Computed properties of SnPtTe4 (P3m1)

This crystal was built from SnPtS4 (P3m1; itself made from SnS2 by substitution) by replacing S by Te.

How was it computed?
The geometry is from r2SCAN+D3(BJ) (our DFT code, 500 eV cutoff) under symmetry constraints. Values from PBE+D3(BJ) (our DFT code) and PBE+rVV10L (VASP) follow a separate relaxation.

Computing times, on virtual CPUs of a shared Intel Xeon (Granite Rapids) server
Method | k-points | One run
r2SCAN+D3(BJ) (our DFT code) | 10×10×3 | 2.2 min on 1 CPU
r2SCAN+D3(BJ) (VASP) | 10×10×3 | not given
PBE+D3(BJ) (our DFT code) | 10×10×3 | 80 s on 1 CPU
PBE+rVV10L (VASP) | 10×10×3 | not given
TPSS (VASP) | 10×10×3 | not given
HSE06 (VASP) | 6×6×2 | not given
One run is the wall time to compute the 6-atom cell from scratch, at fixed geometry with those k-points, plus any analysis of its bands, orbitals and charges, which differs between methods.

The density of states is a broadened average over interpolated bands, and can be 20% or more from the value at the Fermi level itself.

Where are the atoms?
data_SnPtTe4
_symmetry_space_group_name_H-M 'P3m1'
_symmetry_Int_Tables_number 156
_cell_length_a 4.081
_cell_length_b 4.081
_cell_length_c 11.881
_cell_angle_alpha 90
_cell_angle_beta 90
_cell_angle_gamma 120
loop_
_atom_site_label
_atom_site_fract_x
_atom_site_fract_y
_atom_site_fract_z
Te1 0.6667 0.3333 0.7641
Te2 0.3333 0.6667 0.2459
Te3 0 0 0.0214
Te4 0 0 0.4655
Sn1 0.3333 0.6667 0.6183
Pt1 0.6667 0.3333 0.1349

What is known of its stability?
At 0 K, PBE+D3(BJ) finds no imaginary vibration at the zone centre.

What does the calculation predict?
Property | r2SCAN+D3(BJ) | PBE+D3(BJ) | PBE+rVV10L
Formation energy (eV/atom) | −0.282 | −0.250 | −0.253
Volume per atom (Å³) | 28.56 | 27.65 | 28.58
Bulk modulus (GPa) | n/a | 49 | n/a
Density of states at E_F (states/eV per atom) | 0.32 | 0.44 | 0.44
Shear modulus (GPa) | n/a | 16 | n/a
Highest phonon at Γ (cm⁻¹) | n/a | 174 | n/a

It has no band gap in r2SCAN+D3(BJ), and the states at the Fermi level are mainly Te p.